Computed properties of Ca3Mg6Sb2NAs3 (P31m)

Ca3Mg6Sb2NAs3 was derived from CaMg2PAs (P3m1) by replacing 66.7% of the P by Sb in an ordered pattern, then replacing P by N.

HSE06: hybrid DFT (VASP), gave the structure
evGW0@r2SCAN: many-body GW (VASP), at the HSE06 geometry
r2SCAN: meta-GGA DFT (VASP), relaxed for itself

Computing times, on virtual CPUs of a shared Intel Xeon server
Method | k-points | One run
HSE06 (VASP) | 2×2×2 | 6.8 min on 4 CPUs
r2SCAN (VASP) | 4×4×4 | 4 min on 2 CPUs
TPSS (VASP) | 4×4×4 | 11 min on 1 CPU
sX-LDA (VASP) | 2×2×2 | 29 min on 2 CPUs
evGW0@r2SCAN (VASP) | 2×2×2 | 19 min on 16 CPUs
One run is the wall time to compute the 15-atom cell from scratch, at fixed geometry with those k-points, plus any analysis of its bands, orbitals and charges, which differs between methods. Semilocal runs correct the energies, forces and stresses of HSE06 (VASP) and sX-LDA (VASP) for a coarse k-mesh, and a single run's time leaves them out.

The evGW0@r2SCAN gap is rough, as its basis and k-mesh aren't fully converged. Spin-orbit coupling is left out of the properties listed below, though the crystal holds Sb. The HSE06 k-mesh is coarse, which can put its gap about 0.05 eV off.

data_Ca3Mg6Sb2NAs3
_symmetry_space_group_name_H-M 'P31m'
_symmetry_Int_Tables_number 157
_cell_length_a 7.481
_cell_length_b 7.481
_cell_length_c 7.468
_cell_angle_alpha 90
_cell_angle_beta 90
_cell_angle_gamma 120
loop_
_atom_site_label
_atom_site_fract_x
_atom_site_fract_y
_atom_site_fract_z
Mg1 0 0.7304 0.3584
Mg2 0 0 0.6302
Mg3 0.3333 0.6667 0.6228
N1 0 0 0.3516
Sb1 0.3333 0.6667 0.2436
Ca1 0 0.3455 0.9689
As1 0 0.669 0.7434

At 0 K, the machine-learned potential PET-MAD-S 1.6 finds no imaginary vibration at the zone centre.

Property | Method and value
Band gap (eV) | HSE06 gives 2.07, evGW0@r2SCAN gives 2.44, r2SCAN gives 1.89
Formation energy (eV/atom) | HSE06 gives −0.908, r2SCAN gives −0.975
Volume per atom (Å³) | HSE06 gives 24.13, r2SCAN gives 24.14
Harmonic-mean electron mass (m_e) | HSE06 gives 0.185
Harmonic-mean hole mass (m_e) | HSE06 gives 0.40, r2SCAN gives 0.46

In HSE06 the gap is direct; the valence edge is mainly Sb p and As p.